Crystal record: Pb2PdHgO4 (P4/mmm)

Pb2PdHgO4 was modelled from Ba2PdHgO4 (P4/mmm; itself made from HgBa2CuO4 by substitution) by replacing Ba by Pb.

Quantum ESPRESSO relaxed the cell in PBEsol, with GBRV 1.5 ultrasoft PBEsol pseudopotentials, cutoffs of 40 Ry for the orbitals and 320 Ry for the density, and Gaussian smearing of 0.1 eV. A copy was also relaxed with the machine-learned potential SevenNet-0.

Computing times, on virtual CPUs of a shared server
Method | k-points | One run
PBEsol (Quantum ESPRESSO) | 10×10×4 | 1.9 min on 6 CPUs
r2SCAN (VASP) | 10×10×4 | not given
SevenNet-0 | n/a | under 1 s on 1 CPU
One run is the wall time to compute the 8-atom cell from scratch, at fixed geometry with those k-points, plus any analysis of its bands, orbitals and charges, which differs between methods.

A machine-learned potential finds that this structure, once disturbed, distorts and gains at least 180 meV per atom. The density of states is a broadened average over interpolated bands, and can be 20% or more from the value at the Fermi level itself. The orbitals' densities at the program's own Fermi level add up to more than the PBEsol density of states. Two such values in three are over 10% too low, and some by half.

Property | Method and value
Formation energy (eV/atom) | PBEsol gives −0.573, SevenNet-0 gives −0.607
Volume per atom (Å³) | PBEsol gives 17.76, SevenNet-0 gives 18.90
Density of states at E_F (states/eV per atom) | PBEsol gives 0.21

It has no band gap in PBEsol, and the states at the Fermi level are mainly Pd d and O p. Local-orbital LDA in the program SIESTA disagrees on the formation energy, giving −0.901 eV/atom.

At 0 K, SevenNet-0 finds it unstable, with imaginary vibration at the zone centre (down to 117i cm⁻¹).

The crystal is tetragonal (P4/mmm). Its primitive cell in extended XYZ format, in Å:
8
Lattice="3.9239 0 0 0 3.9239 0 0 0 9.2268" pbc="T T T"
O 0 0 7.239
O 0 0 1.988
O 0 1.962 4.613
O 1.962 0 4.613
Pd 0 0 4.613
Pb 1.962 1.962 6.396
Pb 1.962 1.962 2.831
Hg 0 0 0